Monoclinic Au2Ga2P2SbAs from first principles

Au2Ga2P2SbAs was built from InGaPAs (P2221; itself made from GaAs by substitution) by replacing 50% of the As by Sb in an ordered pattern, then replacing In by Au.

How was it computed?
r2SCAN: meta-GGA DFT (our DFT code), gave the structure
HSE06: hybrid DFT (our DFT code), relaxed for itself
PBEsol: plane-wave DFT (our DFT code), relaxed for itself

Computing times, on virtual CPUs of a shared AMD EPYC server
Method | k-points | One run
r2SCAN (our DFT code) | 6×6×6 | 2.7 min on 1 CPU
PBEsol (our DFT code) | 6×6×6 | 1.8 min on 1 CPU
r2SCAN+rVV10 (our DFT code) | 6×6×6 | 1.7 min on 1 CPU
HSE06 (our DFT code) | 6×6×6 | 1.8 min on 6 CPUs
sX-LDA (VASP) | 4×4×4 | not given
One run is the wall time to compute the 8-atom cell from scratch, at fixed geometry with those k-points, plus any analysis of its bands, orbitals and charges, which differs between methods.

The formation energy's elemental references include orthorhombic P. HSE06 tends to make a metal's bands too wide and its moments too large, so a GGA is often nearer to measurement. The density of states is a broadened average over interpolated bands, and can be 20% or more from the value at the Fermi level itself.

What does the calculation predict?
Formation energy (eV/atom): r2SCAN gives −0.091, HSE06 gives −0.043, PBEsol gives −0.040
Volume per atom (Å³): r2SCAN gives 22.87, HSE06 gives 22.89, PBEsol gives 22.49
Bulk modulus (GPa): PBEsol gives 71
Density of states at E_F (states/eV per atom): r2SCAN gives 0.31, HSE06 gives 0.25, PBEsol gives 0.32
Shear modulus (GPa): PBEsol gives 22
Debye temperature from elasticity (K): PBEsol gives 206

It has no band gap in r2SCAN. It has none in HSE06 either.

What is known of its stability?
At 0 K, r2SCAN finds no imaginary vibration at the zone centre.

Where are the atoms?
{"space_group": "P2 (No. 3)", "abc_angstrom": [5.491, 6.019, 5.537], "angles": [90, 91.48, 90], "sites": [["P", "1a", 0, 0.7152, 0], ["P", "1c", 0.5, 0.2701, 0], ["Ga", "2e", 0.7576, 0.4906, 0.2409], ["Sb", "1d", 0.5, 0.7671, 0.5], ["As", "1b", 0, 0.2438, 0.5], ["Au", "2e", 0.228, 0.0113, 0.1846]]}